Relaxed structures: RuCo3GeSi3

Biaxial strain was applied to RuCo3GeSi3 in the (0001) plane. Positive strain is tensile. Indices refer to the conventional cell of the ordered crystal (R3). The atoms and the rest of the lattice relaxed, so that the only stress is the imposed one.

RuCo3GeSi3 (R3), -1.5% biaxial strain in the (0001) plane, spin-polarized, relaxed in PBEsol (VASP):
{"group": "R3", "cell": {"a": 6.258, "c": 8.033}, "sites": [["Co", "9b", 0.0216, 0.7691, 0.117], ["Ge", "3a", 0, 0, 0.3387], ["Ru", "3a", 0, 0, 0.6421], ["Si", "9b", 0.1123, 0.4053, 0.556]]}

RuCo3GeSi3 (R3), -0.75% biaxial strain in the (0001) plane, spin-polarized, relaxed in PBEsol (VASP):
{"group": "R3", "cell": {"a": 6.306, "c": 7.982}, "sites": [["Co", "9b", 0.0207, 0.768, 0.1173], ["Ge", "3a", 0, 0, 0.338], ["Ru", "3a", 0, 0, 0.6421], ["Si", "9b", 0.112, 0.4048, 0.556]]}

RuCo3GeSi3 (R3), +0.75% biaxial strain in the (0001) plane, spin-polarized, relaxed in PBEsol (VASP):
{"group": "R3", "cell": {"a": 6.401, "c": 7.884}, "sites": [["Co", "9b", 0.0189, 0.7652, 0.1177], ["Ge", "3a", 0, 0, 0.3365], ["Ru", "3a", 0, 0, 0.6421], ["Si", "9b", 0.1115, 0.4036, 0.5561]]}

RuCo3GeSi3 (R3), +1.5% biaxial strain in the (0001) plane, spin-polarized, relaxed in PBEsol (VASP):
{"group": "R3", "cell": {"a": 6.449, "c": 7.835}, "sites": [["Co", "9b", 0.097, 0.6847, 0.5487], ["Ge", "3a", 0, 0, 0.6645], ["Ru", "3a", 0, 0, 0.3578], ["Si", "9b", 0.0415, 0.2637, 0.1105]]}

RuCo3GeSi3 (R3), +1.5% biaxial strain in the (0001) plane, other dimensions held, spin-polarized, relaxed in PBEsol (VASP):
{"group": "R3", "cell": {"a": 6.449, "c": 7.932}, "sites": [["Co", "9b", 0.0165, 0.7642, 0.1182], ["Ge", "3a", 0, 0, 0.3361], ["Ru", "3a", 0, 0, 0.6412], ["Si", "9b", 0.1123, 0.4035, 0.5561]]}
